Relaxed structures: TiMoN2

In TiMoN2, one Mo atom in 9 (site 1 of 3) was replaced by In or W. All runs used one cell of 36 atoms, in which the atoms and the lattice relaxed.

In substituting for Mo (site 1 of 3) in TiMoN2 (P-6), 1 in 9, relaxed in r2SCAN (VASP):
{"group": "R3", "cell": {"a": 8.837, "c": 17.134}, "sites": [["In", "3a", 0, 0, 0.9999], ["Mo", "3a", 0, 0, 0.1693], ["Mo", "3a", 0, 0, 0.3337], ["Mo", "3a", 0, 0, 0.5003], ["Mo", "3a", 0, 0, 0.6663], ["Mo", "3a", 0, 0, 0.8302], ["Mo", "9b", 0.0015, 0.6671, 0.1667], ["N", "9b", 0.0767, 0.8724, 0.4176], ["N", "9b", 0.0778, 0.8669, 0.9112], ["N", "9b", 0.0783, 0.8717, 0.2505], ["N", "9b", 0.0793, 0.8682, 0.0886], ["N", "9b", 0.0793, 0.8733, 0.5834], ["N", "9b", 0.0794, 0.8713, 0.7486], ["Ti", "9b", 0.0003, 0.332, 0.2498], ["Ti", "9b", 0.0009, 0.669, 0.3333], ["Ti", "9b", 0.0012, 0.3319, 0.4171]]}

In substituting for Mo (site 1 of 3) in TiMoN2 (P-6), 1 in 9, relaxed in PBEsol (VASP):
{"group": "R3", "cell": {"a": 8.779, "c": 17.004}, "sites": [["In", "3a", 0, 0, 0.9998], ["Mo", "3a", 0, 0, 0.1693], ["Mo", "3a", 0, 0, 0.3336], ["Mo", "3a", 0, 0, 0.5004], ["Mo", "3a", 0, 0, 0.6664], ["Mo", "3a", 0, 0, 0.8301], ["Mo", "9b", 0.0019, 0.6672, 0.1667], ["N", "9b", 0.0754, 0.8719, 0.4175], ["N", "9b", 0.0769, 0.871, 0.2506], ["N", "9b", 0.0774, 0.8666, 0.9108], ["N", "9b", 0.0782, 0.8708, 0.7485], ["N", "9b", 0.0784, 0.873, 0.5837], ["N", "9b", 0.0792, 0.868, 0.0889], ["Ti", "9b", 0.0007, 0.3321, 0.2496], ["Ti", "9b", 0.0012, 0.3362, 0.0839], ["Ti", "9b", 0.0017, 0.667, 0]]}

W substituting for Mo (site 1 of 3) in TiMoN2 (P-6), 1 in 9, relaxed in r2SCAN (VASP):
{"group": "R3", "cell": {"a": 8.793, "c": 17.001}, "sites": [["Mo", "3a", 0, 0, 0.1669], ["Mo", "3a", 0, 0, 0.3334], ["Mo", "3a", 0, 0, 0.4998], ["Mo", "3a", 0, 0, 0.6665], ["Mo", "3a", 0, 0, 0.8332], ["Mo", "9b", 0.0001, 0.6663, 0.5], ["N", "9b", 0.0768, 0.8725, 0.0834], ["N", "9b", 0.0769, 0.8725, 0.9167], ["N", "9b", 0.0771, 0.8714, 0.4173], ["N", "9b", 0.0772, 0.8715, 0.2495], ["N", "9b", 0.0772, 0.8719, 0.5825], ["N", "9b", 0.0774, 0.8721, 0.7507], ["Ti", "9b", 0.0002, 0.3335, 0.4156], ["Ti", "9b", 0.0003, 0.3336, 0.251], ["Ti", "9b", 0.0012, 0.6667, 0.3333], ["W", "3a", 0, 0, 0]]}

W substituting for Mo (site 1 of 3) in TiMoN2 (P-6), 1 in 9, relaxed in PBEsol (VASP):
{"group": "R3", "cell": {"a": 8.735, "c": 16.865}, "sites": [["Mo", "3a", 0, 0, 0.167], ["Mo", "3a", 0, 0, 0.3334], ["Mo", "3a", 0, 0, 0.4999], ["Mo", "3a", 0, 0, 0.6665], ["Mo", "3a", 0, 0, 0.8331], ["Mo", "9b", 0.0001, 0.6664, 0.5], ["N", "9b", 0.0759, 0.8719, 0.0835], ["N", "9b", 0.076, 0.8719, 0.9166], ["N", "9b", 0.076, 0.871, 0.4172], ["N", "9b", 0.0761, 0.8711, 0.2496], ["N", "9b", 0.0762, 0.8715, 0.5826], ["N", "9b", 0.0764, 0.8716, 0.7505], ["Ti", "9b", 0.0003, 0.3334, 0.416], ["Ti", "9b", 0.0003, 0.3335, 0.2507], ["Ti", "9b", 0.001, 0.6667, 0.3333], ["W", "3a", 0, 0, 0]]}
